Crystal record: Cu2SnSiP4 (Aem2)

This crystal was built from Be2SnSiP4 (I-4) by replacing Be by Cu, then rearranging the Cu and Si atoms into a pattern of space group Aem2.

Method
We optimised the atoms and lattice with plane-wave r2SCAN in VASP, keeping the symmetry. For comparison we relaxed it with the machine-learned potential PET-OMAD-S.

Computing times, on virtual CPUs of a shared AMD EPYC server
Method | k-points | One run
r2SCAN (VASP) | 8×8×6 | not given
r2SCAN (GPAW) | 8×8×6 | 20 min on 8 CPUs
PET-OMAD-S | n/a | under 1 s on 1 CPU
One run is the wall time to compute the 16-atom cell from scratch, at fixed geometry with those k-points, plus any analysis of its bands, orbitals and charges, which differs between methods.

The formation energy's elemental references include orthorhombic P. The density of states is a broadened average over interpolated bands, and can be 20% or more from the value at the Fermi level itself.

Structure
The crystal is orthorhombic (Aem2). Its primitive cell in extended XYZ format, in Å:
16
Lattice="-2.645 -2.645 -5.4065 -2.645 -2.645 5.4065 -5.3917 5.3917 0" pbc="T T T"
Cu -2.675 -2.615 -5.404
Cu -5.311 0.021 0.003
Cu -8.011 0.076 2.657
Cu -5.366 2.721 2.657
Si -5.315 -2.62 -2.605
Si -2.67 0.025 -2.605
P -4.089 -1.201 1.449
P -6.839 1.549 -3.977
P -6.587 4.171 -1.468
P -6.561 -1.145 -1.468
P -6.539 1.249 1.43
P -3.897 -1.393 -3.958
P -9.462 1.297 -1.468
P -4.145 1.271 -1.468
Sn -7.987 2.697 0.003
Sn -5.39 0.1 -5.403

Properties
Property | r2SCAN | PET-OMAD-S
Formation energy (eV/atom) | −0.088 | −0.060
Volume per atom (Å³) | 19.28 | 18.98
Bulk modulus (GPa) | n/a | 86
Density of states within 0.4 eV of E_F (states/eV per atom) | 0.39 | n/a

It has no band gap in r2SCAN, and the states at the Fermi level are mainly P p and Cu d.

Stability
At 0 K, PET-OMAD-S finds no imaginary vibration in a supercell of 64 atoms. In r2SCAN another ordering, of space group Fmm2, lies 30 meV/atom lower.